Relaxed structures: CsRbAl2S4

In CsRbAl2S4, a fraction x of the Al atoms was replaced by Ga. Every composition used one cell of 8 atoms with 2 of these sites, and the atoms and the lattice relaxed.

CsRbAl2S4 (C2), relaxed in vdW-DF2 (VASP):
{"group": "C2", "cell": {"a": 7.626, "b": 12.136, "c": 5.88, "beta": 113.22}, "sites": [["Al", "2a", 0, 0.4956, 0], ["Al", "2b", 0, 0.5037, 0.5], ["Cs", "2b", 0, 0.1459, 0.5], ["Rb", "2a", 0, 0.8549, 0], ["S", "4c", 0.179, 0.6002, 0.8478], ["S", "4c", 0.1809, 0.3998, 0.3485]]}

CsRbAl2S4 (C2), relaxed in r2SCAN+SOC (our DFT code):
{"group": "C2", "cell": {"a": 7.467, "b": 12.109, "c": 5.766, "beta": 112.69}, "sites": [["Al", "2a", 0, 0.5027, 0], ["Al", "2b", 0, 0.4963, 0.5], ["Cs", "2a", 0, 0.1459, 0], ["Rb", "2b", 0, 0.8559, 0.5], ["S", "4c", 0.18, 0.5994, 0.3454], ["S", "4c", 0.1815, 0.4002, 0.8458]]}

CsRbAl2S4 (C2), relaxed in optB88-vdW (SIESTA):
{"group": "C2", "cell": {"a": 7.348, "b": 11.787, "c": 5.849, "beta": 113.84}, "sites": [["Al", "2a", 0, 0.495, 0], ["Al", "2b", 0, 0.5041, 0.5], ["Cs", "2b", 0, 0.1445, 0.5], ["Rb", "2a", 0, 0.8568, 0], ["S", "4c", 0.1866, 0.6045, 0.8517], ["S", "4c", 0.1886, 0.3953, 0.3523]]}

CsRbAlGaS4 (C2), relaxed in PBEsol (our DFT code):
{"group": "C2", "cell": {"a": 7.399, "b": 11.802, "c": 5.796, "beta": 113.17}, "sites": [["Al", "2a", 0, 0.4957, 0], ["Cs", "2b", 0, 0.1432, 0.5], ["Ga", "2b", 0, 0.5042, 0.5], ["Rb", "2a", 0, 0.8586, 0], ["S", "4c", 0.1848, 0.3965, 0.3465], ["S", "4c", 0.1854, 0.6027, 0.8528]]}

CsRbAlGaS4 (C2), relaxed in vdW-DF2 (VASP):
{"group": "C2", "cell": {"a": 7.644, "b": 12.073, "c": 5.978, "beta": 113.53}, "sites": [["Al", "2a", 0, 0.495, 0], ["Cs", "2b", 0, 0.1452, 0.5], ["Ga", "2b", 0, 0.5047, 0.5], ["Rb", "2a", 0, 0.8572, 0], ["S", "4c", 0.1824, 0.3975, 0.3433], ["S", "4c", 0.1825, 0.6015, 0.8573]]}

CsRbAlGaS4 (C2), relaxed in r2SCAN+SOC (our DFT code):
{"group": "C2", "cell": {"a": 7.467, "b": 12.063, "c": 5.821, "beta": 112.93}, "sites": [["Al", "2b", 0, 0.496, 0.5], ["Cs", "2a", 0, 0.1451, 0], ["Ga", "2a", 0, 0.5034, 0], ["Rb", "2b", 0, 0.8574, 0.5], ["S", "4c", 0.1817, 0.6002, 0.35], ["S", "4c", 0.182, 0.3989, 0.8436]]}

CsRbAlGaS4 (C2), relaxed in optB88-vdW (SIESTA):
{"group": "C2", "cell": {"a": 7.377, "b": 11.732, "c": 5.909, "beta": 114.04}, "sites": [["Al", "2a", 0, 0.4946, 0], ["Cs", "2b", 0, 0.1432, 0.5], ["Ga", "2b", 0, 0.505, 0.5], ["Rb", "2a", 0, 0.8589, 0], ["S", "4c", 0.1889, 0.6056, 0.8583], ["S", "4c", 0.189, 0.3935, 0.349]]}

CsRbGa2S4 (C2), relaxed in PBEsol (our DFT code):
{"group": "C2", "cell": {"a": 7.418, "b": 11.731, "c": 5.878, "beta": 113.85}, "sites": [["Cs", "2b", 0, 0.1415, 0.5], ["Ga", "2a", 0, 0.4951, 0], ["Ga", "2b", 0, 0.5046, 0.5], ["Rb", "2a", 0, 0.8597, 0], ["S", "4c", 0.1851, 0.3956, 0.3517], ["S", "4c", 0.1852, 0.604, 0.852]]}

CsRbGa2S4 (C2), relaxed in vdW-DF2 (VASP):
{"group": "C2", "cell": {"a": 7.729, "b": 11.971, "c": 6.101, "beta": 114.73}, "sites": [["Cs", "2b", 0, 0.1424, 0.5], ["Ga", "2a", 0, 0.4939, 0], ["Ga", "2b", 0, 0.5056, 0.5], ["Rb", "2a", 0, 0.8582, 0], ["S", "4c", 0.1835, 0.604, 0.8559], ["S", "4c", 0.1845, 0.3959, 0.3562]]}

CsRbGa2S4 (C2), relaxed in r2SCAN+SOC (our DFT code):
{"group": "C2", "cell": {"a": 7.474, "b": 12.012, "c": 5.902, "beta": 113.53}, "sites": [["Cs", "2b", 0, 0.1434, 0.5], ["Ga", "2a", 0, 0.4954, 0], ["Ga", "2b", 0, 0.5038, 0.5], ["Rb", "2a", 0, 0.8584, 0], ["S", "4c", 0.1819, 0.6014, 0.8487], ["S", "4c", 0.1827, 0.3981, 0.3488]]}
